Relaxed structures: LaInGa

Biaxial strain was applied to LaInGa in the (10-10) plane. Positive strain is tensile. The atoms and the rest of the lattice relaxed, so that the only stress is the imposed one.

LaInGa (P-6m2), -1.5% biaxial strain in the (10-10) plane, relaxed in PBEsol (GPAW):
{"group": "Amm2", "cell": {"a": 4.312, "b": 4.442, "c": 7.881}, "sites": [["Ga", "2b", 0.5, 0, 0.665], ["In", "2b", 0.5, 0, 0.3339], ["La", "2a", 0, 0, 0.0011]]}

LaInGa (P-6m2), -0.75% biaxial strain in the (10-10) plane, relaxed in PBEsol (GPAW):
{"group": "Amm2", "cell": {"a": 4.345, "b": 4.476, "c": 7.845}, "sites": [["Ga", "2b", 0.5, 0, 0.6658], ["In", "2b", 0.5, 0, 0.3336], ["La", "2a", 0, 0, 0.0006]]}

LaInGa (P-6m2), +0.75% biaxial strain in the (10-10) plane, relaxed in PBEsol (GPAW):
{"group": "Amm2", "cell": {"a": 4.41, "b": 4.544, "c": 7.779}, "sites": [["Ga", "2b", 0.5, 0, 0.6675], ["In", "2b", 0.5, 0, 0.333], ["La", "2a", 0, 0, 0.9995]]}

LaInGa (P-6m2), +1.5% biaxial strain in the (10-10) plane, relaxed in PBEsol (GPAW):
{"group": "Amm2", "cell": {"a": 4.443, "b": 4.578, "c": 7.748}, "sites": [["Ga", "2b", 0.5, 0, 0.3317], ["In", "2b", 0.5, 0, 0.6673], ["La", "2a", 0, 0, 0.0011]]}

LaInGa (P-6m2), +1.5% biaxial strain in the (10-10) plane, other dimensions held, relaxed in PBEsol (GPAW):
{"group": "Amm2", "cell": {"a": 4.443, "b": 4.578, "c": 7.812}, "sites": [["Ga", "2b", 0.5, 0, 0.3323], ["In", "2b", 0.5, 0, 0.667], ["La", "2a", 0, 0, 0.0007]]}
